Relaxed structures: Sn2Ge3SiN8

Biaxial strain was applied to Sn2Ge3SiN8 in the (001) plane. Positive strain is tensile. Indices refer to the conventional cell of the ordered crystal (Pm). The atoms and the rest of the lattice relaxed, so that the only stress is the imposed one.

Sn2Ge3SiN8 (Pm), -1% biaxial strain in the (001) plane, relaxed in PBE (VASP):
{"group": "Pm", "cell": {"a": 8.132, "b": 3.158, "c": 8.284, "beta": 117.91}, "sites": [["Ge", "1a", 0.7557, 0, 0.5941], ["Ge", "1b", 0.1572, 0.5, 0.7556], ["Ge", "1b", 0.2609, 0.5, 0.4357], ["N", "1a", 0.0162, 0, 0.6749], ["N", "1a", 0.3448, 0, 0.3838], ["N", "1a", 0.6443, 0, 0.9448], ["N", "1a", 0.6733, 0, 0.3425], ["N", "1b", 0.0091, 0.5, 0.2859], ["N", "1b", 0.2755, 0.5, 0.0062], ["N", "1b", 0.3421, 0.5, 0.6839], ["N", "1b", 0.6982, 0.5, 0.6836], ["Si", "1b", 0.5841, 0.5, 0.8206], ["Sn", "1a", 0.3965, 0, 0.1649], ["Sn", "1a", 0.8423, 0, 0.2236]]}

Sn2Ge3SiN8 (Pm), +1% biaxial strain in the (001) plane, relaxed in PBE (VASP):
{"group": "Pm", "cell": {"a": 8.255, "b": 3.221, "c": 8.296, "beta": 118.93}, "sites": [["Ge", "1a", 0.602, 0, 0.764], ["Ge", "1b", 0.4268, 0.5, 0.2525], ["Ge", "1b", 0.7545, 0.5, 0.1621], ["N", "1a", 0.3466, 0, 0.6743], ["N", "1a", 0.3714, 0, 0.328], ["N", "1a", 0.6815, 0, 0.0217], ["N", "1a", 0.9412, 0, 0.6435], ["N", "1b", 0.0078, 0.5, 0.2899], ["N", "1b", 0.293, 0.5, 0.0003], ["N", "1b", 0.6796, 0.5, 0.3418], ["N", "1b", 0.6852, 0.5, 0.7008], ["Si", "1b", 0.8178, 0.5, 0.5834], ["Sn", "1a", 0.1669, 0, 0.3993], ["Sn", "1a", 0.2257, 0, 0.8384]]}

Sn2Ge3SiN8 (Pm), +2% biaxial strain in the (001) plane, relaxed in PBE (VASP):
{"group": "Pm", "cell": {"a": 8.242, "b": 3.253, "c": 8.376, "beta": 119.45}, "sites": [["Ge", "1a", 0.1622, 0, 0.768], ["Ge", "1b", 0.4108, 0.5, 0.1646], ["Ge", "1b", 0.8257, 0.5, 0.2478], ["N", "1a", 0.3259, 0, 0.6746], ["N", "1a", 0.3397, 0, 0.0247], ["N", "1a", 0.704, 0, 0.6435], ["N", "1a", 0.9547, 0, 0.3184], ["N", "1b", 0.0161, 0.5, 0.7025], ["N", "1b", 0.2891, 0.5, 0.2979], ["N", "1b", 0.6645, 0.5, 0.3419], ["N", "1b", 0.6988, 0.5, 0.9961], ["Si", "1b", 0.7669, 0.5, 0.5835], ["Sn", "1a", 0.2322, 0, 0.4002], ["Sn", "1a", 0.6095, 0, 0.8363]]}

Sn2Ge3SiN8 (Pm), +2% biaxial strain in the (001) plane, other dimensions held, relaxed in PBE (VASP):
{"group": "Pm", "cell": {"a": 8.307, "b": 3.253, "c": 8.378, "beta": 118.89}, "sites": [["Ge", "1a", 0.6032, 0, 0.7675], ["Ge", "1b", 0.4242, 0.5, 0.2471], ["Ge", "1b", 0.7577, 0.5, 0.1658], ["N", "1a", 0.3479, 0, 0.6748], ["N", "1a", 0.3648, 0, 0.3179], ["N", "1a", 0.6885, 0, 0.0254], ["N", "1a", 0.9378, 0, 0.644], ["N", "1b", 0.0102, 0.5, 0.3013], ["N", "1b", 0.2973, 0.5, 0.9957], ["N", "1b", 0.6777, 0.5, 0.3416], ["N", "1b", 0.683, 0.5, 0.7005], ["Si", "1b", 0.8146, 0.5, 0.5828], ["Sn", "1a", 0.17, 0, 0.4007], ["Sn", "1a", 0.223, 0, 0.8351]]}
